Relaxed structures: AsPS3

Sheets with different numbers of (010) layers were taken from layered AsPS3, stacked as in the bulk. Indices refer to the conventional cell of the ordered crystal (P21/c). Each sheet stands free in vacuum, and its atoms and in-plane lattice relaxed.

A sheet of AsPS3 (P21/c), 1 layer, relaxed in PBE+D3(BJ):
10
Lattice="4.3041 0.021 0 -0.2363 11.0501 0 0 0 15.9124" pbc="T T F"
S 1.967 7.216 6.587
S 1.969 1.034 6.741
As 0.459 5.601 7.241
P 0.588 2.497 7.459
S 3.809 9.599 7.57
S 1.775 4.063 8.343
P 2.622 8.032 8.454
As 2.729 0.086 8.672
S 4.003 6.57 9.171
S 4.237 1.702 9.325

A sheet of AsPS3 (P21/c), 2 layers, relaxed in PBE+D3(BJ):
20
Lattice="4.2141 0.0093 0 -0.2617 11.1102 0 0 0 20.6112" pbc="T T F"
S 1.911 7.221 6.513
S 1.92 1.076 6.75
As 0.413 5.616 7.226
P 0.553 2.524 7.517
S 3.702 9.66 7.482
S 1.727 4.1 8.397
P 2.522 8.088 8.375
As 2.653 0.038 8.649
S 3.91 6.653 9.122
S 4.138 1.663 9.375
S -0.186 9.456 11.236
S 0.042 4.466 11.489
As 1.3 11.081 11.962
P 1.431 3.031 12.236
S 2.226 7.02 12.214
S 0.251 1.46 13.129
P 3.399 8.595 13.094
As 3.54 5.504 13.385
S 2.032 10.043 13.861
S 2.042 3.898 14.098

A sheet of AsPS3 (P21/c), 4 layers, relaxed in PBE+D3(BJ):
40
Lattice="4.1746 0.0046 0 -0.2715 11.1305 0 0 0 30.0087" pbc="T T F"
S 1.872 7.22 6.499
S 1.882 1.073 6.733
As 0.38 5.61 7.22
P 0.523 2.524 7.512
S 3.645 9.666 7.463
S 1.697 4.097 8.395
P 2.469 8.092 8.362
As 2.599 0.021 8.631
S 3.853 6.654 9.116
S 4.078 1.65 9.369
S -0.22 9.475 11.193
S 0.02 4.463 11.481
As 1.264 11.099 11.928
P 1.399 3.032 12.243
S 2.174 7.022 12.177
S 0.224 1.454 13.125
P 3.347 8.602 13.059
As 3.494 5.536 13.367
S 1.966 10.035 13.815
S 2.01 3.913 14.106
S 1.893 7.223 15.903
S 1.937 1.1 16.193
As 0.409 5.599 16.641
S 3.68 9.681 16.883
P 0.556 2.533 16.95
S 1.729 4.114 17.832
P 2.504 8.103 17.766
As 2.639 0.036 18.081
S 3.884 6.672 18.528
S 4.123 1.66 18.815
S -0.175 9.485 20.639
S 0.05 4.481 20.893
As 1.304 11.114 21.378
P 1.434 3.043 21.647
S 2.206 7.038 21.613
S 0.258 1.47 22.546
P 3.38 8.612 22.497
As 3.523 5.526 22.789
S 2.022 10.062 23.276
S 2.031 3.916 23.509
